Pb2GeSi3N8 (Pm)

Pb2GeSi3N8 was built from Sn2GeSi3N8 (Pm; itself made from Si3N4 by substitution) by replacing Sn by Pb.

Method
Structure relaxed by PBE in the program VASP. Also run on that structure: the hybrid HSE06@PBE (GPAW) and GLLB-SC (GPAW). Relaxed separately: the machine-learned potential PET-OMat-S.

Computing times, on virtual CPUs of a shared server
Method | k-points | One run
PBE (VASP) | 4×9×4 | not given
GLLB-SC (GPAW) | 4×9×4 | 9.9 min on 2 CPUs
HSE06@PBE (GPAW) | 2×5×2 | 4.2 min on 4 CPUs
PET-OMat-S | n/a | under 1 s on 1 CPU
One run is the wall time to compute the 14-atom cell from scratch, at fixed geometry with those k-points, plus any analysis of its bands, orbitals and charges, which differs between methods.

Spin-orbit coupling is left out of the properties listed below, though the crystal holds Pb.

Structure
The crystal is monoclinic (Pm). Its primitive cell in fractional coordinates:
a, b, c = 8.083, 3.145, 8.147 Å; α, β, γ = 90°, 116.56°, 90°
N 0.3162 0 0.6358
N 0.6856 0.5 0.3324
N 0.3763 0 0.0425
N 0.9582 0.5 0.7306
N 0.2871 0.5 0.3197
N 0.6515 0 0.5975
N 0.756 0.5 0.0163
N 0.985 0 0.3225
Si 0.7325 0.5 0.5621
Si 0.2305 0 0.3971
Si 0.8536 0.5 0.2524
Ge 0.4273 0.5 0.1843
Pb 0.1389 0 0.7635
Pb 0.6015 0 0.8433

Si has 4 N at 1.72 to 1.84 Å; Ge has 4 N at 1.88 to 1.90 Å; Pb has 4 N at 2.08 to 2.22 Å.

Properties
Property | Method and value
Band gap (eV) | PBE gives 0.61, HSE06@PBE gives 1.69, GLLB-SC gives 1.63
Formation energy (eV/atom) | PBE gives −0.025, PET-OMat-S gives −0.095
Volume per atom (Å³) | PBE gives 13.23, PET-OMat-S gives 13.21
Harmonic-mean electron mass (m_e) | PBE gives 0.311

In PBE the valence edge is mainly N p; the conduction edge is mainly N p and N s.

Stability
At 0 K, PET-OMat-S finds it unstable against strain.